Orthorhombic Pt2InSb from first principles

This crystal was built from Pt2InAs (Pmn21; itself made from NiSi by substitution) by replacing As by Sb.

We optimised the atoms and lattice with plane-wave PBEsol in VASP, keeping the symmetry. For comparison we relaxed it with the machine-learned potential PET-OMAD-S.

Computing times, on virtual CPUs of a shared server
Method | k-points | One run
PBEsol (VASP) | 10×6×6 | 4.8 min on 1 CPU
r2SCAN (VASP) | 10×6×6 | 3.6 min on 6 CPUs
PET-OMAD-S | n/a | under 1 s on 1 CPU
One run is the wall time to compute the 8-atom cell from scratch, at fixed geometry with those k-points, plus any analysis of its bands, orbitals and charges, which differs between methods.

The density of states is a broadened average over interpolated bands, and can be 20% or more from the value at the Fermi level itself.

Formation energy (eV/atom): PBEsol gives −0.434, PET-OMAD-S gives −0.422
Volume per atom (Å³): PBEsol gives 19.21, PET-OMAD-S gives 19.17
Bulk modulus (GPa): PET-OMAD-S gives 133
Density of states at E_F (states/eV per atom): PBEsol gives 0.29

It has no band gap in PBEsol.

At 0 K, PET-OMAD-S finds no imaginary vibration in a supercell of 64 atoms.

The crystal is orthorhombic (Pmn21). Its primitive cell in extended XYZ format, in Å:
8
Lattice="3.9568 0 0 0 6.1936 0 0 0 6.2714" pbc="T T T"
Sb 0 5.751 2.552
Sb 1.978 0.442 5.688
In 1.978 3.438 3.763
In 0 2.756 0.628
Pt 1.978 1.432 1.951
Pt 0 1.576 4.276
Pt 1.978 4.618 1.14
Pt 0 4.762 5.087